FeMn3Pd3 (Cm)

This crystal was modelled from FeCo3Pd3 (Cm; itself made from Co by substitution) by replacing Co by Mn.

Structure relaxed by PBEsol in a DFT program. Also run on that structure: the hybrid HSE06 and r2SCAN. Relaxed separately: the machine-learned potential PET-OMat-S.

Computing times, on virtual CPUs of a shared AMD EPYC server
Method | k-points | One run
PBEsol | 15×15×5 | 2.4 min on 4 CPUs
r2SCAN | 15×15×5 | 4.3 min on 2 CPUs
HSE06 | 12×12×4 | 2.2 min on 16 CPUs
PET-OMat-S | n/a | under 1 s on 1 CPU
PBEsol+DMFT (w2dynamics) | 14×14×4 | not given
One run is the wall time to compute the 7-atom cell from scratch, at fixed geometry with those k-points, plus any analysis of its bands, orbitals and charges, which differs between methods. DMFT's k-points and times are for primitive cells, which can have fewer atoms, and one run covers its bands and all the iterations of its loop.

The formation energy's elemental references include antiferromagnetic fcc Mn. HSE06 tends to make a metal's bands too wide and its moments too large, so a GGA is often nearer to measurement. The density of states is a broadened average over interpolated bands, and can be 20% or more from the value at the Fermi level itself. Bulk FeMn3Pd3 was computed with parallel spins. At its relaxed geometry under PBEsol, the lower of two antiparallel starts ends about 130 meV per magnetic atom lower, so the moment, gap and stability given are not the ground state's.

The crystal is monoclinic (Cm). Its primitive cell in POSCAR format:
FeMn3Pd3
1.0
4.4974 -1.3957 0.1136
4.4974 1.3957 0.1136
-0.6137 0 7.7755
Fe Mn Pd
1 3 3
Direct
0.2858 0.2858 0.1394
0.5756 0.5756 0.2828
0.8514 0.8514 0.4158
0.4327 0.4327 0.7259
0.9996 0.9996 0.0168
0.1353 0.1353 0.5601
0.7196 0.7196 0.8591

Property | Method and value
Formation energy (eV/atom) | PBEsol gives 0.118, PET-OMat-S gives −0.020
Spin moment per atom (μB) | PBEsol gives 2.14, HSE06 gives 2.36, r2SCAN gives 2.25
Volume per atom (Å³) | PBEsol gives 13.97, PET-OMat-S gives 14.18
Bulk modulus (GPa) | PET-OMat-S gives 120
Density of states at E_F (states/eV per atom) | PBEsol gives 0.77, HSE06 gives 0.31, r2SCAN gives 0.47

It has no band gap in PBEsol. It has none in HSE06 either. Dynamical mean-field theory (PBEsol+DMFT in w2dynamics; U = 6.6 eV and J = 0.82 eV on Fe d; U = 6 eV and J = 0.76 eV on Mn d; U = 5.1 eV and J = 0.7 eV on Pd d) describes the paramagnet at 600 K. Such results depend on U and J. The paramagnet is a bad metal, in which d electrons of Mn scatter too strongly to form quasiparticles, so it has no mass enhancement. It has unscreened d moments of up to 3.9 μB.

At 0 K, PET-OMat-S finds no imaginary vibration in a supercell of 56 atoms. In PBEsol it is unstable against its elements.